Trigonal CaAgVF6 from first principles

The starting structure is that of LiCaCoF6 (P-31c), with Co replaced by V, and Li replaced by Ag.

VASP relaxed the atoms and the lattice in PBE+U, with PBE PAW potentials (F, Ca_pv, V_pv, Ag), a 520 eV cutoff, Gaussian smearing of 0.05 eV, U = 3.25 eV on V d and 5×5×3 k-points along the computed cell's own vectors. r2SCAN was run once at that geometry, with no U, from the same starting spins. The spins are collinear and spin–orbit coupling is left out, so no moment has an orbital part. An atom's moment is the part within a sphere round it, so the atoms' moments needn't add up to the cell's. In a test, such moments on V to Ni lay typically 0.2 to 0.4 μB from measured ordered moments. In a test, a search of spin orders like the one below ended with antiparallel spins for three in four known antiferromagnets, and with parallel ones for seven in eight ferromagnets.

Computing times, on virtual CPUs of a shared Intel Xeon server
Method | k-points | Work | Runs | Total CPU time
PBE+U (VASP) | 5×5×3 | 1 cell of 18 atoms, relaxed | 4 | 96 min
r2SCAN (VASP) | 5×5×3 | 1 cell of 18 atoms, fixed geometry | 1 | 68 min
A total includes any relaxation, mostly from another method's geometry, and further runs for band edges, spin states, other properties or references, whose cells and meshes can differ.

The PBE+U formation energy is against the pure elements, each relaxed by the same method but with no U on V. It includes the fitted corrections of Wang et al. (2021) that the Materials Project uses: −0.462 eV for each F and −1.700 eV for each V. In a test on known compounds, such values lay typically 0.05 eV per atom from measured enthalpies, and over 0.18 in one case of ten. It doesn't show whether the crystal is stable against other compounds.

Net spin moment of the 18-atom cell: PBE+U gives 4.00 μB, r2SCAN gives 4.00 μB
Formation energy: PBE+U gives −3.108 eV/atom
Volume: PBE+U gives 15.03 Å³ per atom

In PBE+U the state given has parallel spins, and a gap at the computed k-points. Its spins started with sizes of 3 μB on V. The crystal was first relaxed from a start with parallel spins, and one other pattern of signs was then tried at that geometry. The first state is the one given. The other had antiparallel spins that cancel, and lay within 1 meV per atom of V of it, above or below. So small a difference leaves the true order open. The relaxation kept the symmetry of the atoms and their starting spins. Any distortions of under 0.02 Å were then averaged out.

The crystal is trigonal (P-31c). Its 18-atom cell in JSON:
{"lattice_angstrom": [[5.7108, 0.0, 0.0], [-2.8554, 4.9457, 0.0], [0.0, 0.0, 9.5815]], "species": ["F", "F", "F", "F", "F", "F", "F", "F", "F", "F", "F", "F", "Ca", "Ca", "V", "V", "Ag", "Ag"], "fractional": [[0.6948, 0.0635, 0.3698], [0.0635, 0.3686, 0.6302], [0.6314, 0.9365, 0.8698], [0.0635, 0.6948, 0.8698], [0.3051, 0.3686, 0.8698], [0.9365, 0.3051, 0.1302], [0.6314, 0.6948, 0.6302], [0.3686, 0.0635, 0.1302], [0.9365, 0.6314, 0.3698], [0.3686, 0.3051, 0.3698], [0.3051, 0.9365, 0.6302], [0.6948, 0.6314, 0.1302], [0.0, 0.0, 0.0], [0.0, 0.0, 0.5], [0.6667, 0.3333, 0.25], [0.3333, 0.6667, 0.75], [0.3333, 0.6667, 0.25], [0.6667, 0.3333, 0.75]]}

Spin moments in μB, in the same order of atoms:
PBE+U: 0.00 0.00 0.00 0.00 0.00 0.00 0.00 0.00 0.00 0.00 0.00 0.00 0.00 0.00 1.89 1.89 0.00 0.00
r2SCAN: 0.01 0.01 0.01 0.01 0.01 0.01 0.01 0.01 0.01 0.01 0.01 0.01 0.00 0.00 1.85 1.85 0.00 0.00